Relaxed structures: Co4Ga3Ge

In Co4Ga3Ge, one Ge atom in 4 was replaced by Si, As or Sb. All runs used one cell of 32 atoms, in which the atoms and the lattice relaxed.

Co4Ga3Ge (R3), spin-polarized, relaxed in r2SCAN:
{"group": "R3", "cell": {"a": 6.54, "c": 7.89}, "sites": [["Co", "3a", 0, 0, 0.9992], ["Co", "9b", 0.0229, 0.2629, 0.4856], ["Ga", "9b", 0.1082, 0.7076, 0.9162], ["Ge", "3a", 0, 0, 0.7042]]}

Si substituting for Ge in Co4Ga3Ge (R3), 1 in 4, spin-polarized, relaxed in r2SCAN:
{"group": "R3", "cell": {"a": 13.076, "c": 7.854}, "sites": [["Co", "3a", 0, 0, 0.0065], ["Co", "9b", 0.0119, 0.8824, 0.5103], ["Co", "9b", 0.0132, 0.3784, 0.5127], ["Co", "9b", 0.0365, 0.8223, 0.8483], ["Co", "9b", 0.1634, 0.3346, 0.3349], ["Co", "9b", 0.1788, 0.7117, 0.8494], ["Ga", "9b", 0.0527, 0.1984, 0.0849], ["Ga", "9b", 0.0542, 0.6995, 0.0844], ["Ga", "9b", 0.131, 0.0209, 0.7513], ["Ga", "9b", 0.1496, 0.4479, 0.0809], ["Ge", "9b", 0.1647, 0.8301, 0.6306], ["Si", "3a", 0, 0, 0.2953]]}

Si substituting for Ge in Co4Ga3Ge (R3), 1 in 4, spin-polarized, relaxed in PBEsol:
{"group": "R3", "cell": {"a": 12.982, "c": 7.804}, "sites": [["Co", "3a", 0, 0, 0.9954], ["Co", "9b", 0.0004, 0.5003, 0.0005], ["Co", "9b", 0.0463, 0.8468, 0.8171], ["Co", "9b", 0.0473, 0.3462, 0.8188], ["Co", "9b", 0.1285, 0.1165, 0.4903], ["Co", "9b", 0.1547, 0.702, 0.8182], ["Ga", "9b", 0.0215, 0.1332, 0.2498], ["Ga", "9b", 0.0216, 0.6337, 0.2482], ["Ga", "9b", 0.0324, 0.2203, 0.5838], ["Ga", "9b", 0.1878, 0.4675, 0.5815], ["Ge", "9b", 0.0002, 0.5005, 0.7032], ["Si", "3a", 0, 0, 0.705]]}

As substituting for Ge in Co4Ga3Ge (R3), 1 in 4, spin-polarized, relaxed in r2SCAN:
{"group": "R3", "cell": {"a": 13.098, "c": 7.87}, "sites": [["As", "3a", 0, 0, 0.2994], ["Co", "3a", 0, 0, 0.0069], ["Co", "9b", 0.0104, 0.8806, 0.5119], ["Co", "9b", 0.0116, 0.3815, 0.5134], ["Co", "9b", 0.035, 0.8218, 0.8477], ["Co", "9b", 0.1662, 0.8327, 0.3336], ["Co", "9b", 0.1785, 0.7122, 0.8481], ["Ga", "9b", 0.0544, 0.7001, 0.0847], ["Ga", "9b", 0.0547, 0.2026, 0.0817], ["Ga", "9b", 0.1328, 0.0206, 0.7509], ["Ga", "9b", 0.1434, 0.4444, 0.0854], ["Ge", "9b", 0.1661, 0.8327, 0.629]]}

As substituting for Ge in Co4Ga3Ge (R3), 1 in 4, spin-polarized, relaxed in PBEsol:
{"group": "R3", "cell": {"a": 13.024, "c": 7.829}, "sites": [["As", "3a", 0, 0, 0.7023], ["Co", "3a", 0, 0, 0.9952], ["Co", "9b", 0.047, 0.8459, 0.8178], ["Co", "9b", 0.0482, 0.3454, 0.8196], ["Co", "9b", 0.1295, 0.1184, 0.4881], ["Co", "9b", 0.1545, 0.7019, 0.8197], ["Co", "9b", 0.1666, 0.8333, 0.3335], ["Ga", "9b", 0.0212, 0.1333, 0.2489], ["Ga", "9b", 0.0214, 0.6336, 0.2486], ["Ga", "9b", 0.0326, 0.2226, 0.5813], ["Ga", "9b", 0.187, 0.4652, 0.5842], ["Ge", "9b", 0.0004, 0.5007, 0.704]]}

Sb substituting for Ge in Co4Ga3Ge (R3), 1 in 4, spin-polarized, relaxed in r2SCAN:
{"group": "R3", "cell": {"a": 13.154, "c": 7.961}, "sites": [["Co", "3a", 0, 0, 0.9899], ["Co", "9b", 0.0019, 0.5028, 0.0034], ["Co", "9b", 0.0092, 0.3797, 0.5152], ["Co", "9b", 0.0113, 0.8741, 0.5221], ["Co", "9b", 0.0331, 0.8205, 0.8436], ["Co", "9b", 0.1767, 0.7146, 0.847], ["Ga", "9b", 0.054, 0.7024, 0.0821], ["Ga", "9b", 0.0558, 0.2015, 0.0779], ["Ga", "9b", 0.1344, 0.0191, 0.7499], ["Ga", "9b", 0.1439, 0.4417, 0.088], ["Ge", "9b", 0.1649, 0.3344, 0.6302], ["Sb", "3a", 0, 0, 0.2973]]}

Sb substituting for Ge in Co4Ga3Ge (R3), 1 in 4, spin-polarized, relaxed in PBEsol:
{"group": "R3", "cell": {"a": 13.067, "c": 7.909}, "sites": [["Co", "3a", 0, 0, 0.9902], ["Co", "9b", 0.0011, 0.5005, 0.001], ["Co", "9b", 0.0106, 0.3814, 0.5144], ["Co", "9b", 0.0112, 0.8748, 0.5218], ["Co", "9b", 0.0353, 0.8212, 0.8462], ["Co", "9b", 0.1775, 0.7156, 0.8463], ["Ga", "9b", 0.0532, 0.6996, 0.0818], ["Ga", "9b", 0.0562, 0.2017, 0.0799], ["Ga", "9b", 0.1349, 0.0212, 0.7508], ["Ga", "9b", 0.1433, 0.4425, 0.0881], ["Ge", "9b", 0.1664, 0.3338, 0.6287], ["Sb", "3a", 0, 0, 0.298]]}
